Relaxed structures from a DFT study of Mo on Y's site in YOF (R-3m)

They can include metastable forms and reference structures, such as a clean host or a free molecule. Learned potentials proposed many of the starting structures, and made any amorphous part.

A periodic cell (F44MoO44Y43, atomic moments summing to 2.8 μB), relaxed in r2SCAN:
132
Lattice="-1.8981 -1.0959 12.5995 -11.3886 2.1917 -6.2998 3.7962 -10.9587 -6.2998" pbc="T T T"
O -7.558 -8.745 -10.217
O -5.558 -7.604 -8.637
O -7.598 -4.384 -8.595
Mo -7.627 -8.78 -8.115
Y -3.783 -8.755 -8.042
Y -5.675 -5.487 -8.047
F -7.562 -6.635 -7.078
F -1.879 -9.868 -6.986
F -3.759 -6.555 -6.958
F -9.486 -3.304 -6.983
F -7.669 -8.809 -5.786
F -3.79 -8.776 -5.623
F 0.016 -8.777 -5.606
F -9.472 -5.499 -5.634
F -5.708 -5.485 -5.631
F -1.876 -5.478 -5.607
F -7.611 -2.183 -5.608
F -9.512 1.111 -5.602
Y -5.705 -9.869 -4.607
Y -1.891 -9.871 -4.567
Y 1.911 -9.883 -4.56
Y -7.597 -6.589 -4.6
Y -3.795 -6.583 -4.578
Y 0.006 -6.593 -4.555
Y -9.491 -3.283 -4.559
Y -5.693 -3.289 -4.572
Y -7.593 0.002 -4.567
O -5.718 -7.691 -4.048
O -1.895 -7.68 -4.011
O 1.904 -7.723 -3.983
O -7.597 -4.39 -4.022
O -3.8 -4.396 -4.016
O -9.529 -1.076 -3.98
O -5.698 -1.098 -4.011
O -5.694 -9.866 -2.314
O -1.898 -9.882 -2.295
O -7.587 -6.578 -2.313
O -3.799 -6.591 -2.305
O 0.018 -6.601 -2.282
O -9.483 -3.274 -2.292
O -5.692 -3.292 -2.296
O -1.891 -3.297 -2.292
O -7.588 -0.007 -2.296
O -3.786 -0.007 -2.297
O 1.974 -9.996 -2.242
O -11.448 0.135 -2.243
Y -5.697 -7.681 -1.753
Y -9.48 -7.68 -1.741
Y -1.889 -7.689 -1.739
Y 1.925 -7.698 -1.725
Y -7.592 -4.385 -1.745
Y -3.792 -4.393 -1.744
Y 0.004 -4.402 -1.727
Y -9.489 -1.063 -1.724
Y -5.689 -1.097 -1.74
Y -1.893 -1.103 -1.741
F -7.581 -8.766 -0.698
F -3.793 -8.774 -0.696
F 0.033 -8.792 -0.723
F -9.486 -5.492 -0.691
F -5.69 -5.482 -0.7
F -1.895 -5.494 -0.689
F -7.596 -2.178 -0.694
F -3.782 -2.193 -0.687
F 0.002 -2.196 -0.677
F -9.5 1.136 -0.749
F -0.057 -10.913 0.72
F -9.483 -7.699 0.693
F -5.681 -7.668 0.676
F -1.874 -7.684 0.675
F -7.597 -4.379 0.664
F -3.78 -4.382 0.679
F 0.005 -4.379 0.691
F -9.499 -1.089 0.668
F -5.685 -1.097 0.684
F -1.864 -1.084 0.702
Y -3.778 -8.77 1.727
Y 0.002 -8.78 1.733
Y -9.487 -5.488 1.73
Y -5.685 -5.474 1.718
Y -1.889 -5.481 1.737
Y -11.395 -2.202 1.738
Y -7.596 -2.196 1.722
Y -3.796 -2.199 1.724
Y -0.004 -2.176 1.746
Y -7.547 -8.748 1.752
O -5.656 -9.881 2.264
O -1.903 -9.862 2.306
O 1.913 -9.876 2.28
O -3.784 -6.575 2.281
O 0.011 -6.58 2.288
O -7.589 -6.545 2.263
O -9.491 -3.293 2.284
O -5.707 -3.292 2.269
O -1.874 -3.283 2.301
O -11.39 0.007 2.277
O -7.598 -0.001 2.273
O -3.776 0.003 2.299
O -3.779 -8.76 4.005
O 0.012 -8.772 4.001
O -5.679 -5.48 3.994
O -1.893 -5.48 4.012
O -11.39 -2.19 4.006
O -7.599 -2.192 3.999
O -3.829 -2.223 3.958
Y -1.89 -9.866 4.568
Y -3.787 -6.579 4.562
Y 0.007 -6.573 4.562
Y -9.492 -3.29 4.56
Y -5.706 -3.3 4.555
Y -1.925 -3.274 4.582
Y -11.387 0.004 4.559
Y -7.598 -0.003 4.552
Y -3.798 -0.05 4.581
F 0.008 -10.967 5.622
F -1.882 -7.678 5.619
F -7.6 -4.379 5.612
F -3.803 -4.373 5.613
F 0.012 -4.356 5.572
F -9.499 -1.09 5.614
F -5.683 -1.116 5.604
F -2.177 -1.275 5.744
F 0.004 -6.581 6.985
F -1.874 -3.392 7.021
F -5.699 -3.293 6.987
F -7.575 -0.013 6.969
Y -3.788 -4.397 8.034
Y -5.695 -1.099 8.033
Y -1.903 -1.103 8.016
O -1.891 -5.514 8.617
O -3.792 -2.201 8.584
O -1.9 -1.105 10.312

A periodic cell (F22MoO22Y21, charge -4, atomic moments summing to 0.9 μB), relaxed in r2SCAN:
66
Lattice="7.5924 -6.5752 0 -7.5924 -2.1917 6.2998 -1.8981 -7.6711 -6.2998" pbc="T T T"
F 0.079 -8.837 -5.673
Y 1.884 -9.843 -4.556
Y 3.884 -13.129 -4.466
Y -1.91 -9.928 -4.518
O -1.874 -7.813 -4.317
O 0.027 -10.983 -4.009
O 3.714 -10.875 -4.034
O 1.941 -7.688 -4.009
Mo -1.906 -6.745 -2.406
O -1.907 -10.077 -2.337
O -5.736 -9.895 -2.287
O 1.883 -9.872 -2.304
O -0.011 -13.136 -2.25
O 5.663 -9.719 -2.189
O -4.014 -6.538 -2.194
O 0.21 -6.539 -2.227
Y 3.851 -10.983 -1.751
Y -3.771 -10.923 -1.701
Y -0.021 -10.911 -1.696
Y -5.714 -7.697 -1.683
Y 1.902 -7.708 -1.724
Y 5.683 -7.612 -1.69
Y -0.12 -4.422 -1.74
F -5.652 -12.067 -0.687
F -7.618 -8.781 -0.67
F -0.01 -2.154 -0.659
F -1.911 -12.074 -0.633
F 1.83 -11.994 -0.602
F -3.974 -8.867 -0.589
F 0.14 -8.837 -0.59
F 3.728 -8.767 -0.646
F 1.939 -5.442 -0.608
F -1.925 -5.484 -0.499
F -1.883 -14.187 0.61
F -3.762 -10.98 0.703
F -0.07 -10.947 0.725
F 5.597 -7.733 0.674
F -5.71 -7.61 0.729
F 1.898 -7.636 0.734
F -3.822 -4.372 0.714
F -0.005 -4.39 0.709
F 3.797 -4.374 0.698
F -1.916 -7.681 0.892
Y -3.793 -8.772 1.726
Y -0.062 -8.764 1.711
Y -1.911 -12.164 1.849
Y 3.769 -8.764 1.754
Y -7.673 -8.723 1.819
Y -1.915 -5.511 1.775
Y 1.931 -5.478 1.765
Y -5.697 -5.45 1.758
O -1.922 -9.875 2.339
O 1.852 -9.842 2.3
O -3.824 -6.558 2.343
O 3.759 -6.614 2.33
O -7.522 -6.455 2.293
O 0.02 -6.55 2.321
O -1.963 -3.317 2.301
O -3.797 -8.739 4.043
O -0.012 -8.742 4.017
O -1.895 -5.494 4.043
O -5.684 -5.447 4.052
Y -3.826 -6.564 4.607
Y 0.005 -6.552 4.588
Y -5.722 -3.288 4.592
F -1.888 -7.653 5.644

A periodic cell (F22MoO22Y21, charge +3), relaxed in HSE06:
66
Lattice="7.5924 -6.5752 0 -7.5924 -2.1917 6.2998 -1.8981 -7.6711 -6.2998" pbc="T T T"
F -0.062 -8.77 -5.575
Y 3.728 -13.118 -4.723
Y -1.89 -9.903 -4.664
Y 1.866 -9.873 -4.503
O 2.011 -14.166 -3.896
O 3.794 -11.106 -3.924
O -0.075 -10.906 -3.859
O -1.924 -7.628 -3.923
O 1.79 -7.624 -3.929
O 5.699 -9.76 -2.375
O -0.011 -13.199 -2.268
O 1.989 -9.871 -2.304
O -1.887 -9.431 -2.119
O -3.435 -6.786 -2.063
O -0.35 -6.809 -2.101
Mo -1.898 -7.668 -2.006
Y -3.929 -11.008 -1.662
Y 0.147 -11.014 -1.653
Y 3.882 -10.869 -1.694
Y -5.745 -7.765 -1.687
Y 1.976 -7.735 -1.669
Y -0.021 -4.288 -1.704
F 1.749 -5.551 -0.863
F 2.054 -12.118 -0.835
F -1.923 -11.863 -0.839
F -5.737 -12.034 -0.664
F -7.579 -8.801 -0.673
F 3.83 -8.769 -0.677
F -0.013 -2.197 -0.697
F -4.049 -8.957 -0.584
F 0.292 -8.957 -0.567
F -1.858 -5.158 -0.609
F -1.878 -7.661 0.021
F -1.897 -14.206 0.615
F 0.038 -11.203 0.701
F -5.771 -7.618 0.7
F 5.742 -7.647 0.685
F 3.68 -4.391 0.677
F 0.111 -4.322 0.73
F -3.839 -11.092 0.818
F 2.032 -7.559 0.758
F -3.814 -4.336 0.77
Y -7.564 -8.741 1.61
Y -1.897 -12.064 1.733
Y -3.845 -8.803 1.729
Y 0.035 -8.758 1.705
Y -1.909 -5.42 1.737
Y 3.811 -8.747 1.763
Y -5.675 -5.495 1.762
Y 1.886 -5.469 1.804
O -1.881 -9.784 2.18
O -3.743 -6.631 2.23
O -0.063 -6.572 2.235
O 1.871 -9.856 2.263
O -7.612 -6.717 2.411
O -1.799 -3.23 2.39
O -3.799 -8.799 3.994
O -0.005 -8.73 3.996
O -5.692 -5.467 3.975
O -1.961 -5.476 4.007
O -3.858 -2.222 3.962
Y -1.887 -9.803 4.485
Y -3.834 -6.601 4.51
Y -0.053 -6.553 4.508
Y -5.728 -3.289 4.514
F -1.948 -7.642 5.613

A periodic cell (F22MoO22Y21, charge +2, net moment 1 μB), relaxed in HSE06:
66
Lattice="7.5924 -6.5752 0 -7.5924 -2.1917 6.2998 -1.8981 -7.6711 -6.2998" pbc="T T T"
F -0.04 -8.781 -5.576
Y 3.762 -13.14 -4.669
Y -1.892 -9.868 -4.586
Y 1.878 -9.872 -4.519
O -1.918 -7.618 -3.965
O 1.988 -14.172 -3.908
O 3.792 -11.093 -3.924
O -0.046 -10.926 -3.891
O 1.819 -7.621 -3.944
O 5.69 -9.772 -2.354
O -0.016 -13.185 -2.268
O 1.968 -9.861 -2.311
O -1.892 -9.51 -2.218
O -3.503 -6.794 -2.092
O -0.288 -6.821 -2.121
Mo -1.902 -7.63 -1.97
Y 5.705 -7.617 -1.79
Y -3.873 -10.965 -1.697
Y 0.081 -10.967 -1.677
Y 3.856 -10.891 -1.697
Y -5.735 -7.743 -1.685
Y 1.952 -7.722 -1.682
Y -0.022 -4.299 -1.687
F 2.014 -12.091 -0.821
F -1.927 -11.906 -0.808
F 1.772 -5.53 -0.832
F -5.706 -12.02 -0.675
F -7.576 -8.798 -0.659
F 3.81 -8.779 -0.68
F -0.012 -2.192 -0.693
F -4.045 -8.952 -0.574
F 0.271 -8.952 -0.558
F -1.871 -5.202 -0.638
F -1.891 -7.655 0.166
F -1.887 -14.189 0.628
F 0.021 -11.182 0.711
F 5.717 -7.657 0.687
F -5.77 -7.606 0.706
F 2.015 -7.567 0.749
F 3.7 -4.383 0.674
F 0.086 -4.329 0.736
F -3.818 -11.08 0.821
F -3.825 -4.353 0.755
Y -1.897 -12.066 1.747
Y -7.582 -8.754 1.657
Y -3.824 -8.788 1.725
Y 0.016 -8.75 1.707
Y -1.906 -5.444 1.722
Y 3.802 -8.75 1.76
Y -5.688 -5.494 1.768
Y 1.891 -5.464 1.798
O -1.881 -9.796 2.213
O -0.05 -6.574 2.248
O 1.866 -9.853 2.271
O -3.756 -6.618 2.251
O -7.608 -6.698 2.421
O -1.836 -3.252 2.358
O -3.795 -8.788 4.006
O -0.004 -8.731 4.006
O -5.69 -5.462 3.989
O -1.942 -5.471 4.001
O -3.85 -2.208 3.963
Y -3.817 -6.585 4.526
Y -0.044 -6.549 4.523
Y -5.72 -3.283 4.53
F -1.93 -7.641 5.635

A periodic cell (F22MoO22Y21, charge +1, net moment 2 μB), relaxed in HSE06:
66
Lattice="7.5924 -6.5752 0 -7.5924 -2.1917 6.2998 -1.8981 -7.6711 -6.2998" pbc="T T T"
F -0.018 -8.788 -5.6
Y 3.787 -13.154 -4.603
Y -1.893 -9.866 -4.588
Y 1.89 -9.868 -4.536
O 3.789 -11.045 -3.96
O -1.906 -7.656 -4.001
O 1.854 -7.636 -3.973
O 1.956 -14.196 -3.939
O -0.039 -10.933 -3.921
O -0.003 -13.169 -2.277
O 1.945 -9.866 -2.316
O 5.689 -9.811 -2.343
O -1.893 -9.589 -2.226
O -3.562 -6.715 -2.203
O -0.228 -6.73 -2.218
Mo -1.897 -7.672 -1.942
Y 5.693 -7.641 -1.774
Y -3.848 -10.961 -1.716
Y 0.056 -10.953 -1.698
Y 3.844 -10.938 -1.717
Y -5.697 -7.716 -1.705
Y 1.917 -7.705 -1.715
Y -0.027 -4.358 -1.71
F 1.977 -12.074 -0.785
F -1.919 -11.947 -0.787
F 1.815 -5.519 -0.8
F -5.69 -12.029 -0.691
F -7.573 -8.788 -0.67
F 3.794 -8.785 -0.695
F -0.017 -2.205 -0.691
F -3.978 -8.899 -0.62
F 0.201 -8.891 -0.602
F -1.882 -5.26 -0.635
F -1.899 -7.658 0.388
F -1.884 -14.199 0.649
F 0.01 -11.109 0.699
F 5.693 -7.673 0.684
F -5.741 -7.619 0.701
F 1.983 -7.595 0.732
F -3.824 -4.36 0.743
F 0.073 -4.355 0.722
F 3.715 -4.378 0.68
F -3.806 -11.043 0.772
Y -1.897 -12.061 1.744
Y -7.589 -8.765 1.702
Y -3.799 -8.768 1.711
Y 3.794 -8.759 1.748
Y -0.002 -8.75 1.704
Y -1.902 -5.473 1.717
Y -5.696 -5.488 1.763
Y 1.896 -5.47 1.782
O -1.886 -9.821 2.241
O 1.865 -9.853 2.276
O -3.773 -6.6 2.271
O -0.029 -6.577 2.27
O -1.846 -3.268 2.34
O -7.598 -6.65 2.374
O -3.794 -8.779 4
O -0.012 -8.744 4.008
O -5.696 -5.469 3.995
O -1.922 -5.48 4.001
O -3.833 -2.205 3.966
Y -3.808 -6.582 4.538
Y -0.023 -6.561 4.539
Y -5.718 -3.284 4.535
F -1.92 -7.654 5.644

A periodic cell (F22MoO22Y21, net moment 3 μB), relaxed in HSE06:
66
Lattice="7.5924 -6.5752 0 -7.5924 -2.1917 6.2998 -1.8981 -7.6711 -6.2998" pbc="T T T"
F -0.031 -8.759 -5.579
Y 1.903 -9.865 -4.556
Y 3.757 -13.149 -4.548
Y -1.901 -9.821 -4.531
O 3.802 -11.017 -3.975
O -0.049 -10.94 -3.973
O 1.921 -7.669 -4.022
O -1.902 -7.576 -3.961
O -0.016 -13.148 -2.289
O 1.931 -9.878 -2.34
O 5.693 -9.848 -2.298
O -1.903 -9.628 -2.26
O 0.035 -6.676 -2.256
O -3.822 -6.671 -2.243
Mo -1.897 -7.539 -1.894
Y 5.7 -7.662 -1.757
Y 3.795 -10.982 -1.744
Y -3.809 -10.904 -1.731
Y 0 -10.907 -1.727
Y -5.717 -7.702 -1.725
Y 1.922 -7.706 -1.73
Y 0.011 -4.399 -1.729
F -1.911 -11.97 -0.782
F -1.888 -5.515 -0.827
F -5.702 -12.022 -0.686
F 1.899 -12.013 -0.699
F -7.591 -8.789 -0.675
F 3.807 -8.79 -0.677
F 1.891 -5.458 -0.697
F 0.005 -2.199 -0.685
F -4.048 -8.92 -0.569
F 0.241 -8.92 -0.573
F -1.898 -7.691 0.473
F -1.879 -14.195 0.653
F -3.766 -11.063 0.743
F -0.035 -11.074 0.731
F 5.718 -7.653 0.703
F -5.754 -7.605 0.712
F 1.951 -7.612 0.717
F -3.746 -4.4 0.69
F -0.034 -4.386 0.684
F 3.767 -4.361 0.7
Y -3.784 -8.774 1.712
Y -0.003 -8.766 1.704
Y 3.785 -8.759 1.739
Y -5.702 -5.491 1.743
Y -1.898 -5.472 1.745
Y -1.896 -12.07 1.764
Y -7.552 -8.761 1.753
Y 1.883 -5.474 1.758
O 1.882 -9.872 2.261
O -1.891 -9.839 2.278
O -3.773 -6.595 2.276
O -0.028 -6.585 2.276
O 3.79 -6.561 2.303
O -1.864 -3.263 2.322
O -7.596 -6.617 2.357
O -3.785 -8.77 4.013
O -0.002 -8.758 4.004
O -5.685 -5.478 3.992
O -1.911 -5.466 3.998
O -3.837 -2.208 3.956
Y -3.792 -6.578 4.543
Y -0.014 -6.562 4.549
Y -5.707 -3.288 4.536
F -1.906 -7.654 5.635

A periodic cell (F22MoO22Y21, charge -1, net moment 4 μB), relaxed in HSE06:
66
Lattice="7.5924 -6.5752 0 -7.5924 -2.1917 6.2998 -1.8981 -7.6711 -6.2998" pbc="T T T"
F 0.02 -8.794 -5.624
Y -1.898 -9.918 -4.593
Y 3.788 -13.146 -4.52
Y 1.91 -9.861 -4.542
O -1.883 -7.675 -4.107
O 0.027 -10.979 -3.998
O 3.812 -10.945 -4.01
O 1.929 -7.665 -4.03
O 0.027 -13.168 -2.289
O -1.933 -9.994 -2.319
O 1.918 -9.864 -2.281
O 5.699 -9.837 -2.315
O -3.899 -6.521 -2.343
O 0.098 -6.484 -2.316
Mo -1.36 -7.984 -2.144
Y 1.947 -7.668 -1.76
Y -3.824 -10.962 -1.742
Y 0.032 -11 -1.743
Y 3.832 -11.012 -1.737
Y -5.628 -7.685 -1.748
Y 5.689 -7.662 -1.74
Y -0.027 -4.367 -1.733
F -5.696 -12.06 -0.686
F -1.882 -12.08 -0.692
F 1.874 -12.042 -0.657
F -7.579 -8.783 -0.681
F 3.809 -8.752 -0.69
F 1.938 -5.476 -0.676
F -0.009 -2.185 -0.682
F -3.939 -8.867 -0.626
F -0.011 -8.774 -0.609
F -1.882 -5.302 -0.611
F -1.886 -14.247 0.682
F -3.773 -11.006 0.691
F -0.016 -10.954 0.691
F 1.889 -7.681 0.669
F 5.698 -7.682 0.684
F -5.717 -7.633 0.7
F -3.851 -4.375 0.703
F 0.065 -4.376 0.702
F 3.816 -4.38 0.703
F -1.902 -7.655 0.817
Y -1.903 -12.048 1.737
Y 3.787 -8.785 1.726
Y -7.546 -8.737 1.698
Y -3.763 -8.744 1.693
Y -1.907 -5.507 1.713
Y 1.919 -5.497 1.746
Y -0.029 -8.744 1.753
Y -5.712 -5.463 1.751
O -1.901 -9.867 2.304
O 1.867 -9.852 2.3
O -7.601 -6.561 2.291
O -3.826 -6.556 2.308
O 0.023 -6.556 2.313
O 3.79 -6.611 2.27
O -1.909 -3.304 2.264
O -3.785 -8.759 3.992
O -0.009 -8.757 4.018
O -5.706 -5.466 4.018
O -1.902 -5.49 4.001
O -3.815 -2.221 3.968
Y -3.8 -6.57 4.556
Y 0.001 -6.563 4.564
Y -5.7 -3.28 4.553
F -1.904 -7.665 5.61

A periodic cell (F22MoO22Y21, charge -2, net moment 3 μB), relaxed in HSE06:
66
Lattice="7.5924 -6.5752 0 -7.5924 -2.1917 6.2998 -1.8981 -7.6711 -6.2998" pbc="T T T"
F 0.029 -8.797 -5.661
Y -1.839 -9.881 -4.55
Y 3.771 -13.134 -4.512
Y 1.883 -9.842 -4.517
O -1.935 -7.649 -4.102
O 0.052 -11.041 -4.031
O 3.821 -10.932 -4.023
O -3.986 -6.48 -2.352
O 0.019 -13.169 -2.291
O -1.953 -10.014 -2.3
O 1.981 -9.898 -2.275
O 5.702 -9.827 -2.314
O 0.103 -6.451 -2.291
Mo -1.208 -8.07 -2.217
Y 0.04 -10.942 -1.785
Y 1.897 -7.703 -1.801
Y -3.825 -10.954 -1.739
Y 3.838 -11.012 -1.739
Y -5.652 -7.676 -1.741
Y 5.674 -7.662 -1.735
Y -0.031 -4.361 -1.726
F -5.695 -12.064 -0.693
F -1.871 -12.089 -0.691
F -7.587 -8.789 -0.677
F 3.806 -8.745 -0.687
F 1.947 -5.474 -0.667
F -0.006 -2.177 -0.678
F 1.847 -12.035 -0.634
F -3.969 -8.86 -0.621
F 0.008 -8.788 -0.581
F -1.89 -5.28 -0.594
F -1.885 -14.246 0.676
F -3.758 -11.01 0.672
F -0.028 -10.95 0.702
F 1.883 -7.688 0.668
F 5.69 -7.683 0.676
F -5.731 -7.629 0.712
F -3.862 -4.371 0.709
F 0.063 -4.371 0.709
F 3.832 -4.383 0.687
F -1.896 -7.644 0.845
Y -1.901 -12.055 1.731
Y -7.553 -8.805 1.746
Y 3.795 -8.785 1.722
Y -3.759 -8.735 1.69
Y -5.731 -5.476 1.745
Y -1.899 -5.486 1.716
Y 1.918 -5.512 1.739
Y -0.031 -8.747 1.758
O -5.602 -9.844 2.238
O -1.9 -9.863 2.305
O 1.863 -9.858 2.298
O -7.609 -6.565 2.295
O 0.018 -6.56 2.317
O 3.778 -6.626 2.264
O -3.825 -6.542 2.305
O -1.909 -3.297 2.265
O -3.785 -8.754 3.991
O -0.012 -8.756 4.018
O -5.707 -5.464 4.017
O -1.903 -5.49 4.004
O -3.825 -2.224 3.967
Y -5.703 -3.28 4.548
Y -3.806 -6.58 4.556
Y 0.011 -6.552 4.573
F -1.899 -7.667 5.601

A periodic cell (F22MoO22Y21, charge -3, net moment 2 μB), relaxed in HSE06:
66
Lattice="7.5924 -6.5752 0 -7.5924 -2.1917 6.2998 -1.8981 -7.6711 -6.2998" pbc="T T T"
F 0.051 -8.814 -5.667
Y 1.887 -9.848 -4.576
Y 3.865 -13.123 -4.468
Y -1.9 -9.923 -4.525
O -1.873 -7.776 -4.192
O 0.034 -10.99 -4.031
O 3.727 -10.896 -4.042
O 1.933 -7.685 -4.03
O -1.902 -10.089 -2.363
O -0.002 -13.155 -2.275
O 1.903 -9.878 -2.333
Mo -1.908 -6.834 -2.332
O 5.685 -9.778 -2.24
O -4.01 -6.554 -2.214
O 0.206 -6.561 -2.243
Y 3.822 -10.983 -1.792
Y -0.051 -4.412 -1.78
Y -3.766 -10.935 -1.734
Y -0.016 -10.923 -1.732
Y -5.708 -7.717 -1.711
Y 1.91 -7.72 -1.742
Y 5.696 -7.648 -1.727
F -5.664 -12.077 -0.702
F -1.907 -12.099 -0.662
F -7.607 -8.79 -0.684
F 3.758 -8.791 -0.677
F 0.005 -2.187 -0.69
F 1.84 -11.984 -0.627
F -3.978 -8.891 -0.603
F 0.172 -8.877 -0.599
F -1.9 -5.478 -0.595
F 1.94 -5.427 -0.642
F -1.873 -14.219 0.627
F -3.756 -11.004 0.693
F -0.074 -10.981 0.725
F 5.641 -7.722 0.665
F -5.724 -7.624 0.707
F 1.924 -7.632 0.704
F -3.799 -4.396 0.687
F -0.007 -4.398 0.697
F 3.822 -4.395 0.687
F -1.906 -7.687 0.868
Y -3.782 -8.786 1.712
Y -0.046 -8.778 1.698
Y 3.786 -8.769 1.74
Y -5.686 -5.46 1.733
Y -1.902 -12.157 1.814
Y -7.634 -8.725 1.816
Y -1.903 -5.517 1.755
Y 1.935 -5.49 1.757
O -1.912 -9.889 2.32
O 1.872 -9.856 2.274
O -3.816 -6.574 2.319
O 0.027 -6.57 2.305
O 3.782 -6.615 2.307
O -7.513 -6.492 2.286
O -1.949 -3.321 2.28
O -3.785 -8.759 4.022
O -0.002 -8.763 3.997
O -5.682 -5.462 4.018
O -1.894 -5.508 4.007
O -3.835 -2.234 3.984
Y -3.809 -6.581 4.572
Y 0.007 -6.566 4.56
Y -5.71 -3.3 4.557
F -1.876 -7.67 5.621

A periodic cell (F22MoO22Y21, charge -4, net moment 1 μB), relaxed in HSE06:
66
Lattice="7.5924 -6.5752 0 -7.5924 -2.1917 6.2998 -1.8981 -7.6711 -6.2998" pbc="T T T"
F 0.125 -8.902 -5.707
Y 1.9 -9.878 -4.565
Y -1.959 -9.921 -4.546
O -1.817 -7.798 -4.465
Y 3.85 -13.209 -4.447
Y -0.065 -6.545 -4.437
O 0.026 -10.976 -3.991
O 3.781 -10.89 -4.014
O 1.916 -7.711 -4.008
Mo -2.56 -7.858 -2.43
O -0.048 -13.15 -2.257
O -1.823 -9.938 -2.32
O 1.902 -9.892 -2.318
O 5.694 -9.795 -2.29
O 0.242 -6.5 -2.285
O -4.09 -6.45 -2.154
Y 3.842 -10.969 -1.757
Y -3.778 -10.83 -1.799
Y -5.734 -7.736 -1.752
Y 0.011 -10.936 -1.729
Y 1.883 -7.716 -1.72
Y 5.669 -7.653 -1.73
Y -0.08 -4.459 -1.732
F -5.623 -12.093 -0.742
F -1.938 -12.017 -0.702
F -7.652 -8.805 -0.666
F 3.744 -8.81 -0.692
F -0.046 -2.187 -0.671
F 1.759 -12.009 -0.567
F 0.165 -8.88 -0.587
F -3.833 -8.735 -0.588
F 1.956 -5.454 -0.607
F -1.921 -5.277 -0.548
F -1.886 -14.149 0.645
F 5.551 -7.739 0.597
F -3.8 -10.931 0.667
F -5.747 -7.673 0.73
F 1.897 -7.663 0.712
F -3.89 -4.391 0.738
F 0.03 -4.4 0.708
F 3.79 -4.354 0.697
F -0.095 -10.965 0.765
F -1.92 -7.672 0.875
Y -0.047 -8.758 1.717
Y -1.935 -5.541 1.742
Y -1.929 -12.077 1.766
Y -3.821 -8.765 1.752
Y 3.822 -8.731 1.799
Y -5.733 -5.459 1.767
Y 1.882 -5.463 1.762
O -1.944 -9.863 2.318
O 1.841 -9.859 2.314
O -3.861 -6.572 2.339
O 0.007 -6.577 2.312
O 3.657 -6.578 2.293
O -7.602 -6.522 2.314
O -1.956 -3.396 2.262
O -3.807 -8.76 4.031
O -0.039 -8.763 4.007
O -5.725 -5.485 4.05
O -1.899 -5.512 3.997
O -3.901 -2.259 4.039
Y -3.809 -6.562 4.596
Y -0.026 -6.558 4.579
Y -5.756 -3.312 4.587
F -1.899 -7.672 5.617

A periodic cell (F22MoO22Y21, charge -5, net moment 2 μB), relaxed in HSE06:
66
Lattice="7.5924 -6.5752 0 -7.5924 -2.1917 6.2998 -1.8981 -7.6711 -6.2998" pbc="T T T"
F 0.238 -8.955 -5.726
O -1.901 -7.677 -5.583
Y 3.996 -13.291 -4.551
Y -1.897 -9.609 -4.555
Y 1.922 -9.886 -4.544
Y -0.244 -6.694 -4.517
O 0.015 -10.966 -3.978
O 3.794 -11.004 -4.006
O 1.912 -7.661 -4.003
O 1.936 -9.896 -2.351
O 0.015 -13.142 -2.265
O 5.662 -9.788 -2.291
Mo -2 -7.663 -2.34
O -1.827 -9.837 -2.192
O -3.824 -6.558 -2.128
O 0.022 -6.623 -2.12
Y 3.837 -11.015 -1.774
Y 0.004 -10.903 -1.764
Y -3.731 -10.839 -1.814
Y -5.606 -7.712 -1.757
Y 1.842 -7.715 -1.768
Y 5.71 -7.638 -1.69
Y -0.083 -4.49 -1.724
F -5.529 -12.072 -0.761
F -1.918 -11.967 -0.779
F 1.877 -11.972 -0.651
F 3.662 -8.867 -0.702
F -7.5 -8.746 -0.734
F 1.939 -5.477 -0.714
F -0.038 -2.287 -0.739
F -4.046 -8.953 -0.505
F 0.268 -8.942 -0.519
F -1.936 -5.18 -0.509
F -1.821 -13.959 0.589
F 5.409 -7.781 0.572
F -5.677 -7.555 0.723
F 1.939 -7.605 0.744
F 0.083 -4.458 0.719
F 3.723 -4.334 0.663
F -0.068 -11.057 0.764
F -3.743 -11.026 0.795
F -1.907 -7.646 0.831
F -3.873 -4.384 0.824
Y -0.039 -8.743 1.734
Y -1.908 -12.08 1.809
Y -3.816 -8.754 1.767
Y 3.781 -8.762 1.775
Y -5.734 -5.494 1.792
Y -1.864 -5.475 1.76
Y 1.927 -5.443 1.781
O 1.815 -9.857 2.311
O -1.902 -9.837 2.324
O 0.039 -6.579 2.329
O 3.778 -6.554 2.317
O -1.887 -3.303 2.274
O -7.581 -6.581 2.377
O -3.806 -6.567 2.354
O -3.79 -8.777 4.039
O -0.023 -8.746 3.992
O -5.684 -5.457 4.046
O -1.844 -5.486 3.983
O -3.868 -2.249 3.975
Y 0.031 -6.57 4.608
Y -3.785 -6.543 4.58
Y -5.761 -3.271 4.61
F -1.958 -7.59 5.576
